Relaxed structures: In6AlSb7

In In6AlSb7, one In atom in 18 (site 4 of 6) was replaced by Ge, Sn or Pb. All runs used one cell of 42 atoms, in which the atoms and the lattice relaxed.

In6AlSb7 (Cm), relaxed in r2SCAN:
{"group": "Cm", "cell": {"a": 7.96, "b": 4.596, "c": 26.413, "beta": 95.78}, "sites": [["Al", "2a", 0, 0, 0.9999], ["In", "2a", 0.0723, 0.5, 0.7171], ["In", "2a", 0.1425, 0, 0.4277], ["In", "2a", 0.2129, 0.5, 0.1385], ["In", "2a", 0.2873, 0, 0.8618], ["In", "2a", 0.3575, 0.5, 0.5724], ["In", "2a", 0.4277, 0, 0.2831], ["Sb", "2a", 0.0339, 0, 0.1016], ["Sb", "2a", 0.1083, 0.5, 0.8249], ["Sb", "2a", 0.1785, 0, 0.5355], ["Sb", "2a", 0.2487, 0.5, 0.2463], ["Sb", "2a", 0.3234, 0, 0.9702], ["Sb", "2a", 0.3934, 0.5, 0.6802], ["Sb", "2a", 0.4636, 0, 0.3909]]}

In6AlSb7 (Cm), relaxed in PBEsol:
{"group": "Cm", "cell": {"a": 7.92, "b": 4.573, "c": 26.29, "beta": 95.77}, "sites": [["Al", "2a", 0.5, 0.5, 0.9997], ["In", "2a", 0.0724, 0.5, 0.7172], ["In", "2a", 0.1426, 0, 0.4277], ["In", "2a", 0.2128, 0.5, 0.1385], ["In", "2a", 0.2874, 0, 0.862], ["In", "2a", 0.3575, 0.5, 0.5725], ["In", "2a", 0.4277, 0, 0.283], ["Sb", "2a", 0.0339, 0, 0.1016], ["Sb", "2a", 0.1083, 0.5, 0.8249], ["Sb", "2a", 0.1785, 0, 0.5355], ["Sb", "2a", 0.2487, 0.5, 0.2462], ["Sb", "2a", 0.3234, 0, 0.9702], ["Sb", "2a", 0.3933, 0.5, 0.6802], ["Sb", "2a", 0.4635, 0, 0.3908]]}

In6AlSb7 (Cm), relaxed in r2SCAN+rVV10:
{"group": "Cm", "cell": {"a": 7.92, "b": 4.573, "c": 26.282, "beta": 95.77}, "sites": [["Al", "2a", 0.5, 0.5, 0.9998], ["In", "2a", 0.0723, 0.5, 0.717], ["In", "2a", 0.1426, 0, 0.4277], ["In", "2a", 0.2129, 0.5, 0.1386], ["In", "2a", 0.2873, 0, 0.8618], ["In", "2a", 0.3575, 0.5, 0.5724], ["In", "2a", 0.4277, 0, 0.2831], ["Sb", "2a", 0.0339, 0, 0.1016], ["Sb", "2a", 0.1083, 0.5, 0.8248], ["Sb", "2a", 0.1785, 0, 0.5355], ["Sb", "2a", 0.2487, 0.5, 0.2463], ["Sb", "2a", 0.3234, 0, 0.9702], ["Sb", "2a", 0.3934, 0.5, 0.6802], ["Sb", "2a", 0.4636, 0, 0.3909]]}

Ge substituting for In (site 4 of 6) in In6AlSb7 (Cm), 1 in 18, relaxed in r2SCAN:
42
Lattice="6.8924 -3.9793 -0.0054 -6.8868 -3.9696 0.0027 2.3128 -1.3353 -26.2872" pbc="T T T"
Al 0.021 -5.309 -26.279
Al 4.613 -5.312 -26.286
Al 2.314 -1.335 -26.284
Sb -2.278 -3.982 -25.491
Sb 2.32 -3.985 -25.495
Sb 6.91 -3.993 -25.498
In 6.909 -3.996 -22.65
In -2.282 -3.98 -22.644
In 2.322 -3.982 -22.648
Sb -2.264 -6.628 -21.664
Sb 2.311 -6.632 -21.669
Sb 0.021 -2.671 -21.664
In -2.266 -6.62 -18.831
In 2.301 -6.625 -18.837
In 0.013 -2.673 -18.831
Sb 4.61 -5.31 -17.897
Sb 2.311 -1.334 -17.894
Sb 0.019 -5.308 -17.773
In 4.6 -5.303 -15.078
In 2.299 -1.329 -15.075
Ge 0.009 -5.303 -15.03
Sb 0.013 -7.881 -14.109
Sb -2.224 -4.013 -14.11
Sb 2.244 -4.017 -14.109
In 0.009 -7.926 -11.258
In -2.272 -3.985 -11.258
In 2.281 -3.991 -11.258
Sb 2.319 -6.636 -10.291
Sb 4.586 -2.663 -10.295
Sb 0.006 -2.636 -10.292
In 4.593 -2.655 -7.452
In 2.306 -6.629 -7.449
In 0.003 -2.647 -7.449
Sb 0.007 -5.301 -6.486
Sb 4.601 -5.304 -6.479
Sb 2.301 -1.329 -6.476
In 0.002 -5.298 -3.65
In 4.596 -5.302 -3.645
In 2.297 -1.326 -3.643
Sb 0.007 -7.948 -2.671
Sb -2.293 -3.974 -2.665
Sb 2.299 -3.977 -2.671

Ge substituting for In (site 4 of 6) in In6AlSb7 (Cm), 1 in 18, relaxed in PBEsol:
42
Lattice="6.8562 -3.9584 -0.0052 -6.8513 -3.9499 0.0026 2.3004 -1.3281 -26.1262" pbc="T T T"
Al 0.02 -5.282 -26.109
Al 4.588 -5.285 -26.118
Al 2.301 -1.328 -26.115
Sb -2.267 -3.961 -25.337
Sb 2.307 -3.963 -25.341
Sb 6.873 -3.972 -25.344
In -2.272 -3.958 -22.506
In 2.31 -3.961 -22.51
In 6.872 -3.976 -22.512
Sb -2.252 -6.593 -21.532
Sb 2.296 -6.596 -21.537
Sb 0.02 -2.658 -21.532
In -2.255 -6.586 -18.717
In 2.285 -6.59 -18.722
In 0.011 -2.659 -18.717
Sb 4.585 -5.282 -17.791
Sb 2.297 -1.327 -17.788
Sb 0.017 -5.28 -17.662
In 4.574 -5.276 -14.988
In 2.287 -1.321 -14.986
Ge 0.01 -5.276 -14.938
Sb 0.011 -7.839 -14.023
Sb -2.21 -3.994 -14.025
Sb 2.23 -3.995 -14.023
In 0.01 -7.883 -11.189
In -2.256 -3.968 -11.19
In 2.268 -3.973 -11.189
Sb 2.311 -6.605 -10.229
Sb 4.561 -2.652 -10.232
Sb 0.008 -2.621 -10.23
In 2.295 -6.595 -7.403
In 0.003 -2.634 -7.403
In 4.569 -2.641 -7.405
Sb 0.008 -5.275 -6.448
Sb 4.577 -5.276 -6.438
Sb 2.289 -1.323 -6.436
In 0.001 -5.271 -3.627
In 4.571 -5.275 -3.621
In 2.285 -1.318 -3.618
Sb 0.006 -7.907 -2.656
Sb 2.287 -3.957 -2.656
Sb -2.281 -3.953 -2.648

Ge substituting for In (site 4 of 6) in In6AlSb7 (Cm), 1 in 18, relaxed in r2SCAN+rVV10:
42
Lattice="6.8589 -3.96 -0.0056 -6.8531 -3.9499 0.0028 2.3022 -1.3292 -26.1499" pbc="T T T"
Al 0.022 -5.284 -26.136
Al 4.591 -5.287 -26.145
Al 2.304 -1.329 -26.142
Sb -2.265 -3.963 -25.358
Sb 2.31 -3.965 -25.363
Sb 6.877 -3.974 -25.365
In -2.27 -3.96 -22.525
In 2.313 -3.963 -22.529
In 6.877 -3.979 -22.532
Sb 2.301 -6.599 -21.555
Sb -2.25 -6.596 -21.549
Sb 0.022 -2.66 -21.549
In -2.252 -6.588 -18.732
In 2.289 -6.593 -18.738
In 0.014 -2.662 -18.732
Sb 4.589 -5.285 -17.804
Sb 2.3 -1.328 -17.801
Sb 0.021 -5.283 -17.674
In 4.577 -5.277 -15
In 2.288 -1.322 -14.997
Ge 0.009 -5.276 -14.948
Sb 0.013 -7.841 -14.036
Sb -2.213 -3.993 -14.038
Sb 2.233 -3.998 -14.036
In 0.009 -7.885 -11.201
In -2.261 -3.966 -11.201
In 2.269 -3.972 -11.201
Sb 2.309 -6.604 -10.238
Sb 4.562 -2.651 -10.243
Sb 0.006 -2.622 -10.241
In 2.295 -6.596 -7.411
In 0.002 -2.634 -7.412
In 4.57 -2.642 -7.415
Sb 0.007 -5.275 -6.454
Sb 4.578 -5.278 -6.446
Sb 2.289 -1.323 -6.443
In 0.001 -5.272 -3.633
In 4.573 -5.276 -3.627
In 2.286 -1.319 -3.624
Sb 0.007 -7.909 -2.658
Sb -2.281 -3.954 -2.651
Sb 2.288 -3.958 -2.658

Sn substituting for In (site 4 of 6) in In6AlSb7 (Cm), 1 in 18, relaxed in r2SCAN:
42
Lattice="6.9127 -3.9911 0.0002 -6.9154 -3.9957 -0.0001 2.3038 -1.3301 -26.3281" pbc="T T T"
Al -0.004 -5.323 -26.32
Al 4.606 -5.321 -26.32
Al 9.215 -5.321 -26.32
Sb -2.309 -3.992 -25.559
Sb 2.301 -3.991 -25.56
Sb 6.911 -3.99 -25.56
In -2.311 -3.991 -22.713
In 2.302 -3.99 -22.715
In 6.91 -3.991 -22.714
Sb -2.308 -6.653 -21.746
Sb 2.297 -6.651 -21.745
Sb -0.004 -2.663 -21.746
In 2.308 -6.658 -18.917
In 4.591 -2.665 -18.919
In -0.006 -2.645 -18.919
Sb -0.009 -5.32 -17.953
Sb 4.602 -5.32 -17.939
Sb 2.299 -1.327 -17.939
In -4.61 -5.323 -15.115
Sn 0.006 -5.329 -15.072
In 4.605 -5.325 -15.115
Sb -2.328 -3.981 -14.079
Sb 2.333 -3.969 -14.075
Sb 6.907 -4.028 -14.075
In 0.002 -7.982 -11.217
In -2.292 -4.002 -11.22
In 2.302 -3.999 -11.217
Sb 2.312 -6.66 -10.272
Sb 0.004 -2.66 -10.268
Sb 4.609 -2.666 -10.268
In -2.303 -6.657 -7.419
In 2.305 -6.657 -7.421
In 0.002 -2.665 -7.419
Sb 0.002 -5.327 -6.463
Sb 4.61 -5.325 -6.466
Sb 2.307 -1.332 -6.466
In -0.001 -5.325 -3.624
In 4.607 -5.323 -3.626
In 2.304 -1.33 -3.626
Sb -2.307 -3.994 -2.668
Sb 2.304 -3.992 -2.668
Sb 6.912 -3.992 -2.667

Sn substituting for In (site 4 of 6) in In6AlSb7 (Cm), 1 in 18, relaxed in PBEsol:
42
Lattice="6.8738 -3.9686 0.0015 -6.8784 -3.9766 -0.0008 2.2869 -1.3203 -26.1718" pbc="T T T"
Al -0.01 -5.293 -26.157
Al 4.575 -5.29 -26.157
Al 2.285 -1.32 -26.158
Sb -2.302 -3.97 -25.408
Sb 2.283 -3.967 -25.409
Sb 6.867 -3.965 -25.408
In -2.303 -3.969 -22.578
In 2.288 -3.967 -22.579
In 6.869 -3.969 -22.578
Sb -2.298 -6.617 -21.618
Sb 2.278 -6.614 -21.616
Sb -0.007 -2.649 -21.618
In 2.29 -6.621 -18.804
In -0.009 -2.63 -18.806
In 4.562 -2.649 -18.806
Sb -0.014 -5.29 -17.846
Sb 4.572 -5.289 -17.835
Sb 2.283 -1.318 -17.836
In -4.589 -5.294 -15.029
Sn 0.005 -5.301 -14.983
In 4.575 -5.296 -15.027
Sb -2.318 -3.96 -13.995
Sb 6.863 -4.005 -13.988
Sb 2.316 -3.944 -13.989
In -2.279 -3.983 -11.154
In -0.001 -7.938 -11.149
In 2.285 -3.978 -11.149
Sb 2.299 -6.626 -10.21
Sb 4.58 -2.65 -10.206
Sb 0.001 -2.644 -10.206
In -2.293 -6.623 -7.375
In 2.29 -6.621 -7.377
In 0 -2.65 -7.375
Sb -0.001 -5.298 -6.426
Sb 4.582 -5.295 -6.426
Sb 2.292 -1.323 -6.427
In -0.002 -5.298 -3.603
In 4.581 -5.295 -3.604
In 2.291 -1.322 -3.604
Sb -2.295 -3.973 -2.653
Sb 2.29 -3.97 -2.652
Sb 6.873 -3.969 -2.652

Sn substituting for In (site 4 of 6) in In6AlSb7 (Cm), 1 in 18, relaxed in r2SCAN+rVV10:
42
Lattice="6.8784 -3.9712 -0.0002 -6.8811 -3.976 0.0001 2.2934 -1.3241 -26.1919" pbc="T T T"
Al -0.004 -5.297 -26.181
Al 4.584 -5.296 -26.181
Al 2.291 -1.323 -26.181
Sb -2.297 -3.973 -25.426
Sb 2.291 -3.972 -25.428
Sb 6.877 -3.971 -25.428
In -2.299 -3.972 -22.595
In 2.292 -3.971 -22.596
In 6.877 -3.972 -22.596
Sb -2.295 -6.621 -21.632
Sb 2.285 -6.619 -21.631
Sb -0.003 -2.65 -21.632
In 2.296 -6.625 -18.818
In 4.569 -2.652 -18.82
In -0.006 -2.632 -18.819
Sb -0.009 -5.294 -17.858
Sb 4.579 -5.294 -17.846
Sb 2.288 -1.321 -17.846
In -4.587 -5.296 -15.037
Sn 0.007 -5.304 -14.991
In 4.583 -5.3 -15.037
Sb -2.317 -3.961 -14.005
Sb 6.873 -4.011 -14.001
Sb 2.323 -3.948 -14.001
In 0.002 -7.943 -11.16
In -2.279 -3.983 -11.163
In 2.291 -3.98 -11.16
Sb 2.302 -6.628 -10.22
Sb 4.587 -2.653 -10.216
Sb 0.004 -2.647 -10.216
In -2.291 -6.625 -7.382
In 2.294 -6.624 -7.385
In 0.002 -2.653 -7.382
Sb 0.002 -5.301 -6.432
Sb 4.588 -5.299 -6.434
Sb 2.296 -1.325 -6.434
In -0.001 -5.299 -3.607
In 4.584 -5.297 -3.61
In 2.293 -1.323 -3.61
Sb -2.296 -3.974 -2.656
Sb 2.292 -3.972 -2.656
Sb 6.877 -3.972 -2.656

Pb substituting for In (site 4 of 6) in In6AlSb7 (Cm), 1 in 18, spin-polarized, relaxed in r2SCAN:
42
Lattice="6.9163 -3.9931 -0.0031 -6.9135 -3.9882 0.0016 2.3144 -1.3362 -26.4239" pbc="T T T"
Sb 0.013 -7.984 -25.656
Sb -2.292 -3.996 -25.653
Sb 2.314 -3.999 -25.656
In 0.012 -7.981 -22.807
In -2.29 -3.998 -22.805
In 2.31 -4 -22.807
Sb 2.325 -6.662 -21.838
Sb 0.011 -2.658 -21.836
Sb 4.614 -2.672 -21.838
In 2.332 -6.666 -19.004
In 4.6 -2.675 -19.004
In 0.007 -2.645 -19.002
Sb 0.01 -5.326 -18.106
Sb 4.62 -5.326 -18.001
Sb 2.313 -1.336 -17.999
In 4.615 -5.324 -15.161
In 2.308 -1.333 -15.16
Pb 0.008 -5.324 -15.12
Sb 6.921 -4.114 -14.086
Sb -2.398 -3.935 -14.086
Sb 2.414 -3.936 -14.084
In -2.314 -3.984 -11.245
In 2.319 -3.986 -11.244
In 6.918 -4.007 -11.246
Sb -2.291 -6.646 -10.287
Sb 2.3 -6.648 -10.286
Sb 0.003 -2.673 -10.287
In -2.295 -6.647 -7.444
In 2.304 -6.65 -7.444
In 0.002 -2.669 -7.444
Sb 0.006 -5.323 -6.471
Sb 4.615 -5.323 -6.492
Sb 2.307 -1.333 -6.49
In 4.611 -5.321 -3.656
In 2.304 -1.331 -3.654
In 0.002 -5.321 -3.639
Sb -2.306 -3.988 -2.687
Sb 2.309 -3.99 -2.683
Sb 6.916 -3.996 -2.685
Al -2.305 -3.989 -0.014
Al 2.308 -3.991 -0.01
Al 0 -0.002 -0.008

Pb substituting for In (site 4 of 6) in In6AlSb7 (Cm), 1 in 18, spin-polarized, relaxed in PBEsol:
42
Lattice="6.8822 -3.9735 -0.0037 -6.879 -3.9679 0.0019 2.3048 -1.3307 -26.2508" pbc="T T T"
Sb 0.015 -7.946 -25.488
Sb -2.28 -3.977 -25.485
Sb 2.305 -3.98 -25.488
In 0.013 -7.942 -22.655
In -2.279 -3.977 -22.652
In 2.301 -3.98 -22.655
Sb 2.312 -6.628 -21.691
Sb 4.594 -2.658 -21.692
Sb 0.012 -2.647 -21.69
In 2.32 -6.632 -18.874
In 4.578 -2.662 -18.875
In 0.007 -2.632 -18.873
Sb 0.011 -5.299 -17.978
Sb 4.597 -5.3 -17.887
Sb 2.302 -1.329 -17.885
In 4.593 -5.299 -15.067
In 2.298 -1.326 -15.065
Pb 0.011 -5.299 -15.019
Sb 6.888 -4.09 -14
Sb -2.378 -3.92 -14.001
Sb 2.399 -3.918 -13.999
In -2.298 -3.966 -11.174
In 2.307 -3.969 -11.173
In 6.885 -3.985 -11.174
Sb -2.279 -6.615 -10.223
Sb 2.293 -6.617 -10.223
Sb 0.005 -2.658 -10.223
In -2.282 -6.614 -7.396
In 2.294 -6.617 -7.397
In 0.003 -2.656 -7.396
Sb 4.594 -5.297 -6.452
Sb 2.297 -1.328 -6.45
Sb 0.007 -5.297 -6.431
In 0.002 -5.294 -3.613
In 4.588 -5.294 -3.632
In 2.292 -1.324 -3.63
Sb -2.295 -3.968 -2.67
Sb 2.298 -3.97 -2.667
Sb 6.882 -3.977 -2.669
Al -2.294 -3.969 -0.006
Al 2.296 -3.971 -0.002
Al 0 -0.001 0

Pb substituting for In (site 4 of 6) in In6AlSb7 (Cm), 1 in 18, spin-polarized, relaxed in r2SCAN+rVV10:
42
Lattice="6.8781 -3.9711 -0.0032 -6.8753 -3.9663 0.0016 2.302 -1.3291 -26.3028" pbc="T T T"
Sb 0.014 -7.94 -25.539
Sb -2.279 -3.975 -25.536
Sb 2.302 -3.978 -25.539
In 0.013 -7.936 -22.704
In -2.275 -3.977 -22.702
In 2.297 -3.979 -22.704
Sb 2.313 -6.626 -21.738
Sb 4.588 -2.658 -21.739
Sb 0.012 -2.642 -21.737
In 2.317 -6.628 -18.919
In 4.577 -2.66 -18.92
In 0.008 -2.632 -18.918
Sb 0.011 -5.297 -18.017
Sb 4.595 -5.297 -17.92
Sb 2.3 -1.329 -17.918
In 4.59 -5.294 -15.095
In 2.295 -1.326 -15.094
Pb 0.008 -5.295 -15.045
Sb 6.883 -4.094 -14.017
Sb -2.387 -3.912 -14.018
Sb 2.403 -3.912 -14.015
In -2.303 -3.961 -11.195
In 2.307 -3.963 -11.193
In 6.88 -3.985 -11.194
Sb -2.277 -6.608 -10.237
Sb 2.286 -6.61 -10.237
Sb 0.003 -2.659 -10.237
In -2.281 -6.609 -7.41
In 2.29 -6.613 -7.41
In 0.002 -2.656 -7.41
Sb 4.589 -5.293 -6.463
Sb 2.295 -1.326 -6.462
Sb 0.006 -5.294 -6.438
In 0.001 -5.291 -3.621
In 4.585 -5.291 -3.643
In 2.29 -1.324 -3.641
Sb -2.295 -3.966 -2.676
Sb 2.297 -3.968 -2.671
Sb 6.878 -3.975 -2.673
Al -2.292 -3.967 -0.013
Al 2.296 -3.969 -0.007
Al 0 -0.002 -0.005
